VTi3Si2Ge2 (Pmmm)

This crystal was built from HfTi3Si2Ge2 (Pmm2; itself made from TiSi by substitution) by replacing Hf by Ta, then replacing Ta by V.

VASP relaxed the cell in PBE, with PBE PAW potentials (Si, Ti_sv, V_sv, Ge_d), a 500 eV cutoff, Gaussian smearing of 0.1 eV. That geometry also served for rSCAN (GPAW). A copy was also relaxed with the machine-learned potential PET-MAD-S 1.6.

Computing times, on virtual CPUs of a shared server
Method | k-points | One run
PBE (VASP) | 11×5×9 | not given
rSCAN (GPAW) | 11×5×9 | 5.6 min on 8 CPUs
PET-MAD-S 1.6 | n/a | under 1 s on 1 CPU
One run is the wall time to compute the 8-atom cell from scratch, at fixed geometry with those k-points, plus any analysis of its bands, orbitals and charges, which differs between methods.

The density of states is a broadened average over interpolated bands, and can be 20% or more from the value at the Fermi level itself.

The crystal is orthorhombic (Pmmm). Its primitive cell in POSCAR format:
VTi3Si2Ge2
1.0
0 0 -3.5908
0 7.509 0
4.4659 0 0
Si Ti Ge V
2 3 2 1
Direct
0.5 0.253 0.0508
0.5 0.747 0.0508
0 0.5 0.0508
0.5 0 0.5508
0 0 0.0508
0 0.7454 0.5508
0 0.2546 0.5508
0.5 0.5 0.5508

Property | Method and value
Formation energy (eV/atom) | PBE gives −0.398, PET-MAD-S 1.6 gives −0.401
Volume per atom (Å³) | PBE gives 15.05, PET-MAD-S 1.6 gives 14.74
Density of states at E_F (states/eV per atom) | PBE gives 0.68, rSCAN gives 0.59
Highest phonon at Γ (cm⁻¹) | PET-MAD-S 1.6 gives 393

It has no band gap in PBE, and the states at the Fermi level are mainly Ti d and V d.

At 0 K, local-orbital PBEsol in the program SIESTA finds no imaginary vibration at the zone centre, though PET-MAD-S 1.6 finds it unstable, with imaginary vibration at the zone centre (down to 40i cm⁻¹).